Relaxed structures: Co2WSi3

In Co2WSi3, every Si atom was replaced by Al or Ge. Each began in the structure of Co2WSi3, and the atoms and the lattice relaxed within its symmetry.

Co2WSi3 (P-4m2), relaxed in r2SCAN (VASP):
{"group": "P-4m2", "cell": {"a": 3.846, "c": 5.434}, "sites": [["Co", "2g", 0, 0.5, 0.248], ["Si", "1a", 0, 0, 0], ["Si", "1c", 0.5, 0.5, 0.5], ["Si", "1d", 0, 0, 0.5], ["W", "1b", 0.5, 0.5, 0]]}

Co2WSi3 (P-4m2), relaxed in SCAN+rVV10 (VASP):
{"group": "P-4m2", "cell": {"a": 3.829, "c": 5.403}, "sites": [["Co", "2g", 0, 0.5, 0.2472], ["Si", "1a", 0, 0, 0], ["Si", "1c", 0.5, 0.5, 0.5], ["Si", "1d", 0, 0, 0.5], ["W", "1b", 0.5, 0.5, 0]]}

Co2WSi3 (P-4m2), relaxed in AM05 (SIESTA):
{"group": "P-4m2", "cell": {"a": 3.841, "c": 5.424}, "sites": [["Co", "2g", 0, 0.5, 0.2483], ["Si", "1a", 0, 0, 0], ["Si", "1c", 0.5, 0.5, 0.5], ["Si", "1d", 0, 0, 0.5], ["W", "1b", 0.5, 0.5, 0]]}

Co2WAl3 (P-4m2), relaxed in PBEsol (VASP):
{"group": "P-4m2", "cell": {"a": 3.974, "c": 5.643}, "sites": [["Al", "1a", 0, 0, 0], ["Al", "1c", 0.5, 0.5, 0.5], ["Al", "1d", 0, 0, 0.5], ["Co", "2g", 0, 0.5, 0.2353], ["W", "1b", 0.5, 0.5, 0]]}

Co2WAl3 (P-4m2), relaxed in SCAN+rVV10 (VASP):
{"group": "P-4m2", "cell": {"a": 3.956, "c": 5.616}, "sites": [["Al", "1a", 0, 0, 0], ["Al", "1c", 0.5, 0.5, 0.5], ["Al", "1d", 0, 0, 0.5], ["Co", "2g", 0, 0.5, 0.2339], ["W", "1b", 0.5, 0.5, 0]]}

Co2WAl3 (P-4m2), relaxed in AM05 (SIESTA):
{"group": "P-4m2", "cell": {"a": 3.979, "c": 5.648}, "sites": [["Al", "1a", 0, 0, 0], ["Al", "1c", 0.5, 0.5, 0.5], ["Al", "1d", 0, 0, 0.5], ["Co", "2g", 0, 0.5, 0.2356], ["W", "1b", 0.5, 0.5, 0]]}

Co2WGe3 (P-4m2), relaxed in r2SCAN (VASP):
{"group": "P-4m2", "cell": {"a": 3.963, "c": 5.588}, "sites": [["Co", "2g", 0, 0.5, 0.2394], ["Ge", "1a", 0, 0, 0], ["Ge", "1c", 0.5, 0.5, 0.5], ["Ge", "1d", 0, 0, 0.5], ["W", "1b", 0.5, 0.5, 0]]}

Co2WGe3 (P-4m2), relaxed in PBEsol (VASP):
{"group": "P-4m2", "cell": {"a": 3.953, "c": 5.576}, "sites": [["Co", "2g", 0, 0.5, 0.2391], ["Ge", "1a", 0, 0, 0], ["Ge", "1c", 0.5, 0.5, 0.5], ["Ge", "1d", 0, 0, 0.5], ["W", "1b", 0.5, 0.5, 0]]}

Co2WGe3 (P-4m2), relaxed in SCAN+rVV10 (VASP):
{"group": "P-4m2", "cell": {"a": 3.933, "c": 5.555}, "sites": [["Co", "2g", 0, 0.5, 0.2384], ["Ge", "1a", 0, 0, 0], ["Ge", "1c", 0.5, 0.5, 0.5], ["Ge", "1d", 0, 0, 0.5], ["W", "1b", 0.5, 0.5, 0]]}

Co2WGe3 (P-4m2), held on the lattice of Co2WSi3, relaxed in r2SCAN (VASP):
{"group": "P-4m2", "cell": {"a": 3.846, "c": 5.433}, "sites": [["Co", "2g", 0, 0.5, 0.2442], ["Ge", "1a", 0, 0, 0], ["Ge", "1c", 0.5, 0.5, 0.5], ["Ge", "1d", 0, 0, 0.5], ["W", "1b", 0.5, 0.5, 0]]}

Co2WGe3 (P-4m2), held on the lattice of Co2WSi3, relaxed in PBEsol (VASP):
{"group": "P-4m2", "cell": {"a": 3.84, "c": 5.423}, "sites": [["Co", "2g", 0, 0.5, 0.2438], ["Ge", "1a", 0, 0, 0], ["Ge", "1c", 0.5, 0.5, 0.5], ["Ge", "1d", 0, 0, 0.5], ["W", "1b", 0.5, 0.5, 0]]}

Co2WGe3 (P-4m2), held on the lattice of Co2WSi3, relaxed in SCAN+rVV10 (VASP):
{"group": "P-4m2", "cell": {"a": 3.829, "c": 5.402}, "sites": [["Co", "2g", 0, 0.5, 0.2433], ["Ge", "1a", 0, 0, 0], ["Ge", "1c", 0.5, 0.5, 0.5], ["Ge", "1d", 0, 0, 0.5], ["W", "1b", 0.5, 0.5, 0]]}
